Relaxed structures: HfZrMn4

A uniaxial stress strained HfZrMn4 along [110]. Positive strain is tensile. The atoms and the rest of the lattice relaxed, so that the only stress is the imposed one.

HfZrMn4 (F-43m), spin-polarized, relaxed in r2SCAN (doubtful):
{"group": "F-43m", "cell": {"a": 7.037}, "sites": [["Hf", "4a", 0, 0, 0], ["Mn", "16e", 0.1251, 0.1251, 0.3749], ["Zr", "4d", 0.25, 0.25, 0.75]]}

HfZrMn4 (F-43m), spin-polarized, relaxed in HSE06 (doubtful):
{"group": "F-43m", "cell": {"a": 7.581}, "sites": [["Hf", "4a", 0, 0, 0], ["Mn", "16e", 0.1251, 0.1251, 0.6251], ["Zr", "4c", 0.25, 0.25, 0.25]]}

HfZrMn4 (F-43m), -1% uniaxial strain along [110], spin-polarized, relaxed in PBEsol:
{"group": "Imm2", "cell": {"a": 4.834, "b": 4.903, "c": 6.93}, "sites": [["Hf", "2a", 0, 0, 0.9994], ["Mn", "4c", 0.2498, 0.5, 0.1251], ["Mn", "4d", 0, 0.2503, 0.3749], ["Zr", "2b", 0, 0.5, 0.7506]]}

HfZrMn4 (F-43m), -1% uniaxial strain along [110], spin-polarized, relaxed in HSE06 (doubtful):
{"group": "Imm2", "cell": {"a": 5.307, "b": 5.362, "c": 7.597}, "sites": [["Hf", "2a", 0, 0, 0.0001], ["Mn", "4c", 0.2498, 0.5, 0.1251], ["Mn", "4d", 0, 0.2503, 0.3749], ["Zr", "2b", 0, 0.5, 0.7499]]}

HfZrMn4 (F-43m), -0.5% uniaxial strain along [110], spin-polarized, relaxed in PBEsol:
{"group": "Imm2", "cell": {"a": 4.858, "b": 4.893, "c": 6.918}, "sites": [["Hf", "2a", 0, 0, 0.9997], ["Mn", "4c", 0.2498, 0.5, 0.1251], ["Mn", "4d", 0, 0.2503, 0.3749], ["Zr", "2b", 0, 0.5, 0.7503]]}

HfZrMn4 (F-43m), -0.5% uniaxial strain along [110], spin-polarized, relaxed in HSE06 (doubtful):
{"group": "Imm2", "cell": {"a": 5.334, "b": 5.361, "c": 7.589}, "sites": [["Hf", "2a", 0, 0, 0], ["Mn", "4c", 0.2498, 0.5, 0.8749], ["Mn", "4d", 0, 0.2503, 0.6251], ["Zr", "2b", 0, 0.5, 0.25]]}

HfZrMn4 (F-43m), +0.5% uniaxial strain along [110], spin-polarized, relaxed in PBEsol:
{"group": "Imm2", "cell": {"a": 4.873, "b": 4.907, "c": 6.893}, "sites": [["Hf", "2a", 0, 0, 0.9997], ["Mn", "4c", 0.2498, 0.5, 0.1251], ["Mn", "4d", 0, 0.2503, 0.3749], ["Zr", "2b", 0, 0.5, 0.7503]]}

HfZrMn4 (F-43m), +0.5% uniaxial strain along [110], spin-polarized, relaxed in HSE06 (doubtful):
{"group": "Imm2", "cell": {"a": 5.359, "b": 5.387, "c": 7.574}, "sites": [["Hf", "2a", 0, 0, 0], ["Mn", "4c", 0.2498, 0.5, 0.8749], ["Mn", "4d", 0, 0.2502, 0.6251], ["Zr", "2b", 0, 0.5, 0.25]]}

HfZrMn4 (F-43m), +1% uniaxial strain along [110], spin-polarized, relaxed in PBEsol:
{"group": "Imm2", "cell": {"a": 4.864, "b": 4.932, "c": 6.881}, "sites": [["Hf", "2a", 0, 0, 0.9994], ["Mn", "4c", 0.2498, 0.5, 0.1252], ["Mn", "4d", 0, 0.2503, 0.3749], ["Zr", "2b", 0, 0.5, 0.7506]]}

HfZrMn4 (F-43m), +1% uniaxial strain along [110], spin-polarized, relaxed in r2SCAN (doubtful):
{"group": "Imm2", "cell": {"a": 4.862, "b": 5.025, "c": 7.121}, "sites": [["Hf", "2a", 0, 0, 0.9979], ["Mn", "4c", 0.2498, 0.5, 0.1253], ["Mn", "4d", 0, 0.2503, 0.375], ["Zr", "2b", 0, 0.5, 0.7516]]}

HfZrMn4 (F-43m), +1% uniaxial strain along [110], spin-polarized, relaxed in HSE06 (doubtful):
{"group": "Imm2", "cell": {"a": 5.358, "b": 5.414, "c": 7.566}, "sites": [["Hf", "2a", 0, 0, 0.9999], ["Mn", "4c", 0.2499, 0.5, 0.8749], ["Mn", "4d", 0, 0.2502, 0.6251], ["Zr", "2b", 0, 0.5, 0.2502]]}

HfZrMn4 (F-43m), +1% uniaxial strain along [110], other dimensions held, spin-polarized, relaxed in PBEsol:
{"group": "Imm2", "cell": {"a": 4.883, "b": 4.932, "c": 6.905}, "sites": [["Hf", "2a", 0, 0, 0.9995], ["Mn", "4c", 0.2498, 0.5, 0.1252], ["Mn", "4d", 0, 0.2503, 0.3749], ["Zr", "2b", 0, 0.5, 0.7505]]}

HfZrMn4 (F-43m), +1% uniaxial strain along [110], other dimensions held, spin-polarized, relaxed in HSE06 (doubtful):
{"group": "Imm2", "cell": {"a": 5.36, "b": 5.414, "c": 7.581}, "sites": [["Hf", "2a", 0, 0, 0.9996], ["Mn", "4c", 0.2499, 0.5, 0.8749], ["Mn", "4d", 0, 0.2502, 0.6251], ["Zr", "2b", 0, 0.5, 0.2504]]}
